Relaxed structures: RuNiGe2

Films of RuNiGe2 with (010) faces were cut to different thicknesses. Each has the bulk's composition, and bare surfaces. Indices refer to the conventional cell of the ordered crystal (Pmc21). The in-plane lattice was held at the bulk's, and all atoms relaxed.

RuNiGe2 (Pmc21), relaxed in PBEsol (Quantum ESPRESSO):
{"group": "Pmc2_1", "cell": {"a": 3.128, "b": 6.159, "c": 5.723}, "sites": [["Ge", "2a", 0, 0.3243, 0.1908], ["Ge", "2b", 0.5, 0.1958, 0.8085], ["Ni", "2b", 0.5, 0.4439, 0.4958], ["Ru", "2a", 0, 0.059, 0.5049]]}

The (010) surface of RuNiGe2 (Pmc21), 6.2 Å film, relaxed in PBEsol (Quantum ESPRESSO):
8
Lattice="5.7236 0 0 0 3.128 0 0 0 18.4356" pbc="T T F"
Ru 2.927 0 6.665
Ge 4.578 1.564 7.339
Ge 1.112 0 8.115
Ni 2.83 1.564 8.959
Ni 5.692 1.564 9.476
Ge 3.973 0 10.321
Ge 1.717 1.564 11.097
Ru 0.065 0 11.77

The (010) surface of RuNiGe2 (Pmc21), 12.3 Å film, relaxed in PBEsol (Quantum ESPRESSO):
16
Lattice="5.7236 0 0 0 3.128 0 0 0 24.5975" pbc="T T F"
Ru 2.926 0 6.659
Ge 4.606 1.564 7.304
Ge 1.111 0 8.133
Ni 2.852 1.564 8.901
Ni 5.688 1.564 9.506
Ge 3.938 0 10.318
Ge 1.756 1.564 11.086
Ru 0.017 0 11.929
Ru 2.879 0 12.669
Ge 4.618 1.564 13.511
Ge 1.076 0 14.28
Ni 2.826 1.564 15.092
Ni 5.714 1.564 15.696
Ge 3.973 0 16.465
Ge 1.744 1.564 17.294
Ru 0.065 0 17.938

The (010) surface of RuNiGe2 (Pmc21), 18.5 Å film, relaxed in PBEsol (Quantum ESPRESSO):
24
Lattice="5.7236 0 0 0 3.128 0 0 0 30.7594" pbc="T T F"
Ru 2.93 0 6.662
Ge 4.611 1.564 7.306
Ge 1.12 0 8.141
Ni 2.86 1.564 8.903
Ni 5.691 1.564 9.511
Ge 3.946 0 10.321
Ge 1.76 1.564 11.079
Ru 0.026 0 11.935
Ru 2.875 0 12.671
Ge 4.617 1.564 13.497
Ge 1.078 0 14.298
Ni 2.828 1.564 15.038
Ni 5.69 1.564 15.722
Ge 3.939 0 16.462
Ge 1.755 1.564 17.262
Ru 0.013 0 18.088
Ru 2.887 0 18.825
Ge 4.622 1.564 19.68
Ge 1.084 0 20.439
Ni 2.829 1.564 21.248
Ni 5.722 1.564 21.856
Ge 3.982 0 22.619
Ge 1.749 1.564 23.453
Ru 0.069 0 24.097
